TaTiN (P-3m1)

This crystal was built from TaNbN (P-3m1; itself made from Ta2N by substitution) by replacing Nb by Ti.

Method
Our DFT code relaxed the cell in r2SCAN, with our DFT code's soft PAW datasets, plane waves to 500 eV, Gaussian smearing of 0.1 eV. A copy was also relaxed with PBEsol (our DFT code).

Computing times, on virtual CPUs of a shared AMD EPYC server
Method | k-points | One run
r2SCAN (our DFT code) | 13×13×4 | 32 s on 1 CPU
PBEsol (our DFT code) | 13×13×4 | 24 s on 1 CPU
OFR2 (VASP) | 13×13×4 | not given
LAK (VASP) | 13×13×4 | not given
HSE06 (our DFT code) | 11×11×3 | 38 s on 2 CPUs
PBEsol+DMFT (w2dynamics) | 20×20×6 | not given
One run is the wall time to compute the 6-atom cell from scratch, at fixed geometry with those k-points, plus any analysis of its bands, orbitals and charges, which differs between methods. DMFT's k-points and times are for primitive cells, which can have fewer atoms, and one run covers its bands and all the iterations of its loop.

The plasma energy is the unscreened one, from the bands' slopes on the Fermi surface, which was sampled on a fine grid of its own, and not on the k-mesh. It is not the plasmon's energy, which is shifted by transitions between bands. Among metals that have been measured, Drude fits to optical data mostly come within 10% of such values for simple and noble metals. They are up to about 40% lower for transition metals and their compounds, and lower still for strongly correlated ones. The mean over directions is a root mean square. Spin-orbit coupling can matter with Ta: in tests on metals with 5d elements, it lowered the plasma energy by 5% typically and 17% at most. The resistivity is only the part that phonons cause in a perfect, ordered crystal, by the Boltzmann equation with harmonic phonons and no thermal expansion. In tests, half of 74 compounds measured 1.1 to 2 times r2SCAN's value, or 1.2 to 2.1 times PBEsol's, in part from their defects. A quarter measured more, carbides often several times as much, and a few about a third less than was computed. Spin-orbit coupling is left out, and can matter with Ta: in tests with Ta, W, Re, Ir and Pt, leaving it out put the resistivity 4 to 36% low. The mean over directions is the inverse of the mean conductivity, and is near a polycrystal's value.

Structure
The crystal is trigonal (P-3m1). Its primitive cell in extended XYZ format, in Å:
6
Lattice="3.0318 0 0 -1.5159 2.6256 0 0 0 9.6551" pbc="T T T"
N 0 0 0
N 0 0 4.828
Ti 0 1.75 1.176
Ti 1.516 0.875 8.479
Ta 1.516 0.875 3.546
Ta 0 1.75 6.109

Stability
At 0 K, r2SCAN finds no imaginary vibration in a supercell of 300 atoms.

Properties
Property | r2SCAN | PBEsol
Formation energy (eV/atom) | −1.222 | −1.211
Volume per atom (Å³) | 12.81 | 12.64
Resistivity from phonons at 300 K (mean over directions), in μΩ cm | 24.0 | 24.7
Drude plasma energy (mean over directions), in eV | 3.76 | 3.31

It has no band gap in r2SCAN, and the states at the Fermi level are mainly Ti d and Ta d. It has none in HSE06 either. Dynamical mean-field theory (PBEsol+DMFT in w2dynamics; U = 4.6 eV and J = 0.57 eV on Ti d; a static U of 6 eV on N p) describes the paramagnet at 600 K. Such results depend on U and J, and some true Mott insulators stay metals. The paramagnet is a Fermi liquid. It has a mass enhancement of 1.1 and no large unscreened d moment.